Relaxed structures: Pt5Ni4

Films of Pt5Ni4 were cut with (001) or (100) faces. Each has the bulk's composition, and bare surfaces. Indices refer to the conventional cell of the ordered crystal (C2/m). On the cubic axes of the simpler crystal in which Ni and Pt aren't told apart, (001) is of the type {210} and (100) is of the type {110}. The in-plane lattice was held at the bulk's, and all atoms relaxed.

Pt5Ni4 (C2/m), spin-polarized, relaxed in r2SCAN+rVV10:
{"group": "C2/m", "cell": {"a": 8.412, "b": 3.745, "c": 8.01, "beta": 108.38}, "sites": [["Ni", "4i", 0.1635, 0.5, 0.5564], ["Ni", "4i", 0.1654, 0.5, 0.8883], ["Pt", "2a", 0, 0, 0], ["Pt", "4i", 0.0084, 0, 0.3397], ["Pt", "4i", 0.1773, 0.5, 0.2239]]}

The (001) surface of Pt5Ni4 (C2/m), 7.6 Å film, spin-polarized, relaxed in r2SCAN+rVV10:
9
Lattice="4.6038 -0.0104 0 -1.5156 3.4248 0 0 0 19.712" pbc="T T F"
Ni 3.747 1.658 6.706
Pt 1.524 2.722 7.287
Pt 0.709 0.314 8.117
Ni 3.054 1.352 9.015
Pt 0.758 2.383 9.856
Ni 3.066 3.404 10.697
Pt 2.323 1.028 11.595
Pt -0.008 2.044 12.425
Ni 2.373 3.098 13.006

The (100) surface of Pt5Ni4 (C2/m), 8.0 Å film, spin-polarized, relaxed in r2SCAN:
18
Lattice="8.038 0 0 0 3.7579 0 0 0 19.7844" pbc="T T F"
Pt 2.681 0 6.628
Ni 0.027 0 6.777
Ni 5.416 0 6.778
Pt 4.098 1.879 7.774
Pt 6.715 1.879 7.833
Pt 1.361 1.879 7.911
Ni 2.707 0 9.211
Ni 5.384 0 9.214
Pt 0.015 0 9.326
Pt 4.043 1.879 10.459
Ni 1.351 1.879 10.573
Ni 6.712 1.879 10.57
Pt 2.697 0 11.873
Pt 5.381 0 11.952
Pt 7.998 0 12.01
Ni 4.031 1.879 13.008
Ni 6.68 1.879 13.006
Pt 1.377 1.879 13.157

The (100) surface of Pt5Ni4 (C2/m), 8.0 Å film, spin-polarized, relaxed in PBEsol:
18
Lattice="7.9788 0 0 0 3.7219 0 0 0 19.7844" pbc="T T F"
Pt 2.667 0 6.619
Ni 0.016 0 6.775
Ni 5.355 0 6.789
Pt 4.048 1.861 7.812
Pt 6.654 1.861 7.841
Pt 1.346 1.861 7.893
Ni 2.684 0 9.234
Ni 5.342 0 9.243
Pt 0.017 0 9.318
Pt 4.011 1.861 10.466
Ni 6.665 1.861 10.542
Ni 1.344 1.861 10.55
Pt 2.682 0 11.891
Pt 5.353 0 11.944
Pt 7.959 0 11.973
Ni 4.012 1.861 13.009
Ni 6.652 1.861 12.996
Pt 1.361 1.861 13.166

The (100) surface of Pt5Ni4 (C2/m), 8.0 Å film, spin-polarized, relaxed in r2SCAN+rVV10:
18
Lattice="8.0096 0 0 0 3.7452 0 0 0 19.7844" pbc="T T F"
Pt 2.674 0 6.628
Ni 0.026 0 6.775
Ni 5.399 0 6.775
Pt 4.082 1.873 7.786
Pt 6.692 1.873 7.838
Pt 1.36 1.873 7.919
Ni 2.699 0 9.214
Ni 5.364 0 9.216
Pt 0.015 0 9.322
Pt 4.029 1.873 10.462
Ni 1.345 1.873 10.571
Ni 6.689 1.873 10.569
Pt 2.683 0 11.865
Pt 5.362 0 11.946
Pt 7.971 0 11.998
Ni 4.018 1.873 13.01
Ni 6.655 1.873 13.009
Pt 1.37 1.873 13.157
